Relaxed structures: TaVWRu

A uniaxial stress strained TaVWRu along [110]. Positive strain is tensile. The atoms and the rest of the lattice relaxed, so that the only stress is the imposed one.

TaVWRu (P4mm), relaxed in rVV10 (VASP):
{"group": "P4mm", "cell": {"a": 3.15, "c": 6.329}, "sites": [["Ru", "1b", 0.5, 0.5, 0.7444], ["Ta", "1a", 0, 0, 0.998], ["V", "1a", 0, 0, 0.4974], ["W", "1b", 0.5, 0.5, 0.2662]]}

TaVWRu (P4mm), relaxed in r2SCAN+D3(BJ) (our DFT code):
{"group": "P4mm", "cell": {"a": 3.099, "c": 6.225}, "sites": [["Ru", "1b", 0.5, 0.5, 0.7451], ["Ta", "1a", 0, 0, 0.9976], ["V", "1a", 0, 0, 0.4975], ["W", "1b", 0.5, 0.5, 0.2658]]}

TaVWRu (P4mm), relaxed in MS0 (VASP):
{"group": "P4mm", "cell": {"a": 3.1, "c": 6.221}, "sites": [["Ru", "1b", 0.5, 0.5, 0.7439], ["Ta", "1a", 0, 0, 0.9986], ["V", "1a", 0, 0, 0.4984], ["W", "1b", 0.5, 0.5, 0.2651]]}

TaVWRu (P4mm), relaxed in rev-vdW-DF2 (CP2K):
{"group": "P4mm", "cell": {"a": 3.112, "c": 6.243}, "sites": [["Ru", "1b", 0.5, 0.5, 0.7455], ["Ta", "1a", 0, 0, 0.9976], ["V", "1a", 0, 0, 0.497], ["W", "1b", 0.5, 0.5, 0.2659]]}

TaVWRu (P4mm), -1.5% uniaxial strain along [110], relaxed in r2SCAN (our DFT code):
{"group": "Cmm2", "cell": {"a": 4.335, "b": 4.433, "c": 6.269}, "sites": [["Ru", "2b", 0, 0.5, 0.255], ["Ta", "2a", 0, 0, 0.0025], ["V", "2a", 0, 0, 0.5025], ["W", "2b", 0, 0.5, 0.734]]}

TaVWRu (P4mm), -1.5% uniaxial strain along [110], relaxed in PBEsol (our DFT code):
{"group": "Cmm2", "cell": {"a": 4.313, "b": 4.409, "c": 6.232}, "sites": [["Ru", "2b", 0, 0.5, 0.2555], ["Ta", "2a", 0, 0, 0.0021], ["V", "2a", 0, 0, 0.5025], ["W", "2b", 0, 0.5, 0.7338]]}

TaVWRu (P4mm), -1.5% uniaxial strain along [110], relaxed in rVV10 (VASP):
{"group": "Cmm2", "cell": {"a": 4.388, "b": 4.485, "c": 6.35}, "sites": [["Ru", "2b", 0, 0.5, 0.2561], ["Ta", "2a", 0, 0, 0.002], ["V", "2a", 0, 0, 0.5023], ["W", "2b", 0, 0.5, 0.7335]]}

TaVWRu (P4mm), -1.5% uniaxial strain along [110], relaxed in r2SCAN+D3(BJ) (our DFT code):
{"group": "Cmm2", "cell": {"a": 4.316, "b": 4.414, "c": 6.243}, "sites": [["Ru", "2b", 0, 0.5, 0.2554], ["Ta", "2a", 0, 0, 0.0024], ["V", "2a", 0, 0, 0.5022], ["W", "2b", 0, 0.5, 0.7339]]}

TaVWRu (P4mm), -1.5% uniaxial strain along [110], relaxed in MS0 (VASP):
{"group": "Cmm2", "cell": {"a": 4.318, "b": 4.415, "c": 6.24}, "sites": [["Ru", "2b", 0, 0.5, 0.2565], ["Ta", "2a", 0, 0, 0.0015], ["V", "2a", 0, 0, 0.5015], ["W", "2b", 0, 0.5, 0.7346]]}

TaVWRu (P4mm), -1.5% uniaxial strain along [110], relaxed in HSE06 (our DFT code):
{"group": "Cmm2", "cell": {"a": 4.321, "b": 4.416, "c": 6.263}, "sites": [["Ru", "2b", 0, 0.5, 0.2555], ["Ta", "2a", 0, 0, 0.0034], ["V", "2a", 0, 0, 0.5023], ["W", "2b", 0, 0.5, 0.7327]]}

TaVWRu (P4mm), -1.5% uniaxial strain along [110], relaxed in rev-vdW-DF2 (CP2K):
{"group": "Cmm2", "cell": {"a": 4.336, "b": 4.432, "c": 6.263}, "sites": [["Ru", "2b", 0, 0.5, 0.255], ["Ta", "2a", 0, 0, 0.0024], ["V", "2a", 0, 0, 0.5027], ["W", "2b", 0, 0.5, 0.7339]]}

TaVWRu (P4mm), -3% uniaxial strain along [110], relaxed in r2SCAN (our DFT code):
{"group": "Cmm2", "cell": {"a": 4.269, "b": 4.464, "c": 6.293}, "sites": [["Ru", "2b", 0, 0.5, 0.2557], ["Ta", "2a", 0, 0, 0.0025], ["V", "2a", 0, 0, 0.5022], ["W", "2b", 0, 0.5, 0.7337]]}

TaVWRu (P4mm), -3% uniaxial strain along [110], relaxed in PBEsol (our DFT code):
{"group": "Cmm2", "cell": {"a": 4.247, "b": 4.44, "c": 6.258}, "sites": [["Ru", "2b", 0, 0.5, 0.2563], ["Ta", "2a", 0, 0, 0.002], ["V", "2a", 0, 0, 0.5023], ["W", "2b", 0, 0.5, 0.7334]]}

TaVWRu (P4mm), -3% uniaxial strain along [110], relaxed in rVV10 (VASP):
{"group": "Cmm2", "cell": {"a": 4.321, "b": 4.515, "c": 6.377}, "sites": [["Ru", "2b", 0, 0.5, 0.2569], ["Ta", "2a", 0, 0, 0.002], ["V", "2a", 0, 0, 0.502], ["W", "2b", 0, 0.5, 0.7331]]}

TaVWRu (P4mm), -3% uniaxial strain along [110], relaxed in r2SCAN+D3(BJ) (our DFT code):
{"group": "Cmm2", "cell": {"a": 4.251, "b": 4.445, "c": 6.268}, "sites": [["Ru", "2b", 0, 0.5, 0.2561], ["Ta", "2a", 0, 0, 0.0024], ["V", "2a", 0, 0, 0.502], ["W", "2b", 0, 0.5, 0.7336]]}

TaVWRu (P4mm), -3% uniaxial strain along [110], relaxed in MS0 (VASP):
{"group": "Cmm2", "cell": {"a": 4.252, "b": 4.445, "c": 6.264}, "sites": [["Ru", "2b", 0, 0.5, 0.2571], ["Ta", "2a", 0, 0, 0.0014], ["V", "2a", 0, 0, 0.5013], ["W", "2b", 0, 0.5, 0.7342]]}

TaVWRu (P4mm), -3% uniaxial strain along [110], relaxed in HSE06 (our DFT code):
{"group": "Cmm2", "cell": {"a": 4.255, "b": 4.446, "c": 6.287}, "sites": [["Ru", "2b", 0, 0.5, 0.2561], ["Ta", "2a", 0, 0, 0.0034], ["V", "2a", 0, 0, 0.5021], ["W", "2b", 0, 0.5, 0.7324]]}

TaVWRu (P4mm), -3% uniaxial strain along [110], relaxed in rev-vdW-DF2 (CP2K):
{"group": "Cmm2", "cell": {"a": 4.27, "b": 4.462, "c": 6.29}, "sites": [["Ru", "2b", 0, 0.5, 0.2558], ["Ta", "2a", 0, 0, 0.0023], ["V", "2a", 0, 0, 0.5024], ["W", "2b", 0, 0.5, 0.7335]]}

TaVWRu (P4mm), -4.5% uniaxial strain along [110], relaxed in r2SCAN (our DFT code):
{"group": "Cmm2", "cell": {"a": 4.203, "b": 4.494, "c": 6.324}, "sites": [["Ru", "2b", 0, 0.5, 0.2566], ["Ta", "2a", 0, 0, 0.0024], ["V", "2a", 0, 0, 0.5018], ["W", "2b", 0, 0.5, 0.7332]]}

TaVWRu (P4mm), -4.5% uniaxial strain along [110], relaxed in PBEsol (our DFT code):
{"group": "Cmm2", "cell": {"a": 4.181, "b": 4.468, "c": 6.291}, "sites": [["Ru", "2b", 0, 0.5, 0.2573], ["Ta", "2a", 0, 0, 0.0019], ["V", "2a", 0, 0, 0.5019], ["W", "2b", 0, 0.5, 0.7329]]}

TaVWRu (P4mm), -4.5% uniaxial strain along [110], relaxed in rVV10 (VASP):
{"group": "Cmm2", "cell": {"a": 4.254, "b": 4.543, "c": 6.412}, "sites": [["Ru", "2b", 0, 0.5, 0.2578], ["Ta", "2a", 0, 0, 0.0019], ["V", "2a", 0, 0, 0.5016], ["W", "2b", 0, 0.5, 0.7326]]}

TaVWRu (P4mm), -4.5% uniaxial strain along [110], relaxed in r2SCAN+D3(BJ) (our DFT code):
{"group": "Cmm2", "cell": {"a": 4.185, "b": 4.474, "c": 6.299}, "sites": [["Ru", "2b", 0, 0.5, 0.257], ["Ta", "2a", 0, 0, 0.0023], ["V", "2a", 0, 0, 0.5016], ["W", "2b", 0, 0.5, 0.7331]]}

TaVWRu (P4mm), -4.5% uniaxial strain along [110], relaxed in MS0 (VASP):
{"group": "Cmm2", "cell": {"a": 4.187, "b": 4.473, "c": 6.296}, "sites": [["Ru", "2b", 0, 0.5, 0.258], ["Ta", "2a", 0, 0, 0.0014], ["V", "2a", 0, 0, 0.5009], ["W", "2b", 0, 0.5, 0.7337]]}

TaVWRu (P4mm), -4.5% uniaxial strain along [110], relaxed in HSE06 (our DFT code):
{"group": "Cmm2", "cell": {"a": 4.19, "b": 4.48, "c": 6.314}, "sites": [["Ru", "2b", 0, 0.5, 0.2569], ["Ta", "2a", 0, 0, 0.0034], ["V", "2a", 0, 0, 0.5017], ["W", "2b", 0, 0.5, 0.732]]}

TaVWRu (P4mm), -4.5% uniaxial strain along [110], relaxed in rev-vdW-DF2 (CP2K):
{"group": "Cmm2", "cell": {"a": 4.204, "b": 4.491, "c": 6.323}, "sites": [["Ru", "2b", 0, 0.5, 0.2567], ["Ta", "2a", 0, 0, 0.0021], ["V", "2a", 0, 0, 0.502], ["W", "2b", 0, 0.5, 0.7331]]}

TaVWRu (P4mm), -4.5% uniaxial strain along [110], other dimensions held, relaxed in r2SCAN (our DFT code):
{"group": "Cmm2", "cell": {"a": 4.203, "b": 4.401, "c": 6.251}, "sites": [["Ru", "2b", 0, 0.5, 0.2571], ["Ta", "2a", 0, 0, 0.0024], ["V", "2a", 0, 0, 0.5014], ["W", "2b", 0, 0.5, 0.7331]]}

TaVWRu (P4mm), -4.5% uniaxial strain along [110], other dimensions held, relaxed in PBEsol (our DFT code):
{"group": "Cmm2", "cell": {"a": 4.181, "b": 4.378, "c": 6.212}, "sites": [["Ru", "2b", 0, 0.5, 0.2577], ["Ta", "2a", 0, 0, 0.0019], ["V", "2a", 0, 0, 0.5016], ["W", "2b", 0, 0.5, 0.7329]]}

TaVWRu (P4mm), -4.5% uniaxial strain along [110], other dimensions held, relaxed in rVV10 (VASP):
{"group": "Cmm2", "cell": {"a": 4.254, "b": 4.455, "c": 6.329}, "sites": [["Ru", "2b", 0, 0.5, 0.2582], ["Ta", "2a", 0, 0, 0.0021], ["V", "2a", 0, 0, 0.5012], ["W", "2b", 0, 0.5, 0.7326]]}

TaVWRu (P4mm), -4.5% uniaxial strain along [110], other dimensions held, relaxed in r2SCAN+D3(BJ) (our DFT code):
{"group": "Cmm2", "cell": {"a": 4.185, "b": 4.382, "c": 6.225}, "sites": [["Ru", "2b", 0, 0.5, 0.2575], ["Ta", "2a", 0, 0, 0.0023], ["V", "2a", 0, 0, 0.5012], ["W", "2b", 0, 0.5, 0.733]]}

TaVWRu (P4mm), -4.5% uniaxial strain along [110], other dimensions held, relaxed in MS0 (VASP):
{"group": "Cmm2", "cell": {"a": 4.187, "b": 4.384, "c": 6.222}, "sites": [["Ru", "2b", 0, 0.5, 0.2583], ["Ta", "2a", 0, 0, 0.0014], ["V", "2a", 0, 0, 0.5007], ["W", "2b", 0, 0.5, 0.7336]]}

TaVWRu (P4mm), -4.5% uniaxial strain along [110], other dimensions held, relaxed in HSE06 (our DFT code):
{"group": "Cmm2", "cell": {"a": 4.19, "b": 4.387, "c": 6.245}, "sites": [["Ru", "2b", 0, 0.5, 0.2574], ["Ta", "2a", 0, 0, 0.0033], ["V", "2a", 0, 0, 0.5013], ["W", "2b", 0, 0.5, 0.732]]}

TaVWRu (P4mm), -4.5% uniaxial strain along [110], other dimensions held, relaxed in rev-vdW-DF2 (CP2K):
{"group": "Cmm2", "cell": {"a": 4.204, "b": 4.402, "c": 6.244}, "sites": [["Ru", "2b", 0, 0.5, 0.2571], ["Ta", "2a", 0, 0, 0.0021], ["V", "2a", 0, 0, 0.5017], ["W", "2b", 0, 0.5, 0.7331]]}
